Computed properties of SrPd2GeP (I4mm)

The starting structure is a calculated one from the Open Quantum Materials Database.

Method
We optimised the atoms and lattice with plane-wave r2SCAN in our DFT code, keeping the symmetry. For comparison we relaxed it with the hybrid HSE06 (our DFT code), PBEsol (our DFT code) and the machine-learned potential PET-OMAD-S.

Computing times, on virtual CPUs of a shared AMD EPYC server
Method | k-points | One run
r2SCAN (our DFT code) | 9×9×9 | 53 s on 1 CPU
r2SCAN (VASP) | 9×9×9 | not given
PBEsol (our DFT code) | 9×9×9 | 32 s on 1 CPU
r2SCAN+SOC (our DFT code) | 9×9×9 | 2.5 min on 1 CPU
r2SCAN-L (VASP) | 9×9×9 | not given
HSE06 (our DFT code) | 7×7×7 | 59 s on 4 CPUs
PET-OMAD-S | n/a | under 1 s on 1 CPU
PBEsol+DMFT (w2dynamics) | 10×10×10 | not given
One run is the wall time to compute the 5-atom cell from scratch, at fixed geometry with those k-points, plus any analysis of its bands, orbitals and charges, which differs between methods. DMFT's k-points and times are for primitive cells, which can have fewer atoms, and one run covers its bands and all the iterations of its loop.

The formation energy's elemental references include orthorhombic P. HSE06 tends to make a metal's bands too wide and its moments too large, so a GGA is often nearer to measurement. The density of states is a broadened average over interpolated bands, and can be 20% or more from the value at the Fermi level itself.

Properties
Formation energy (eV/atom): r2SCAN gives −0.832, HSE06 gives −0.880, PBEsol gives −0.830, PET-OMAD-S gives −0.827
Volume per atom (Å³): r2SCAN gives 18.71, HSE06 gives 18.64, PBEsol gives 18.24, PET-OMAD-S gives 18.21
Bulk modulus (GPa): HSE06 gives 101, PBEsol gives 102, PET-OMAD-S gives 97
Density of states at E_F (states/eV per atom): r2SCAN gives 0.42, HSE06 gives 0.32, PBEsol gives 0.45
Shear modulus (GPa): PBEsol gives 46, PET-OMAD-S gives 45
Debye temperature from elasticity (K): PBEsol gives 314, PET-OMAD-S gives 313
Highest phonon at Γ (cm⁻¹): r2SCAN gives 256, HSE06 gives 272, PBEsol gives 271, PET-OMAD-S gives 267

It has no band gap in r2SCAN. It has none in HSE06 either. Dynamical mean-field theory (PBEsol+DMFT in w2dynamics; U = 5.1 eV and J = 0.7 eV on Pd d; a static U of 2 eV on P p) describes the paramagnet at 600 K. Such results depend on U and J, and some true Mott insulators stay metals. The paramagnet is a Fermi liquid. It has a mass enhancement of 1.0 and no large unscreened d moment.

Stability
At 0 K, r2SCAN finds no imaginary vibration at the zone centre.

Structure
The crystal is tetragonal (I4mm). Its primitive cell in extended XYZ format, in Å:
5
Lattice="-4.3278 0 0 0 4.3278 0 2.1639 -2.1639 -4.9942" pbc="T T T"
P 0 0 -3.775
Ge -2.164 2.164 -1.218
Sr -2.164 2.164 -4.986
Pd -2.164 0 -2.548
Pd 0 2.164 -2.548